W4GeC (P2/c)

W4GeC was modelled from W2C (Pbcn) by making a 1 + 1 superlattice of C and B (100) planes, then replacing B by Ge.

The geometry is from r2SCAN (VASP, 520 eV cutoff) under symmetry constraints. Values from PBEsol (VASP) and the machine-learned potential PET-MAD-S 1.6 follow a separate relaxation.

Computing times, on virtual CPUs of a shared Intel Xeon server
Method | k-points | One run
r2SCAN (VASP) | 7×7×6 | not given
r2SCAN (GPAW) | 7×7×6 | 6.3 min on 8 CPUs
PBEsol (VASP) | 7×7×6 | not given
r2SCAN-L (VASP) | 7×7×6 | not given
PET-MAD-S 1.6 | n/a | under 1 s on 1 CPU
One run is the wall time to compute the 12-atom cell from scratch, at fixed geometry with those k-points, plus any analysis of its bands, orbitals and charges, which differs between methods.

The cell's proportions changed by 23% as it relaxed. The formation energy's elemental references include diamond-cubic C. The density of states is a broadened average over interpolated bands, and can be 20% or more from the value at the Fermi level itself.

{"space_group": "P2/c (No. 13)", "abc_angstrom": [5.244, 7.113, 5.043], "angles": [90, 96.56, 90], "sites": [["Ge", "2e", 0, 0.5759, 0.25], ["C", "2f", 0.5, 0.1369, 0.25], ["W", "4g", 0.2387, 0.0625, 0.88], ["W", "4g", 0.3793, 0.655, 0.0089]]}

Property | Method and value
Formation energy (eV/atom) | r2SCAN gives 0.428, PBEsol gives 0.396, PET-MAD-S 1.6 gives 0.455
Volume per atom (Å³) | r2SCAN gives 15.57, PBEsol gives 15.15, PET-MAD-S 1.6 gives 15.40
Density of states within 0.4 eV of E_F (states/eV per atom) | r2SCAN gives 0.48, PBEsol gives 0.52

It has no band gap in r2SCAN, and the states at the Fermi level are mainly W d.

At 0 K, PET-MAD-S 1.6 finds a vibration that is very soft or unstable. In r2SCAN it is unstable against its elements.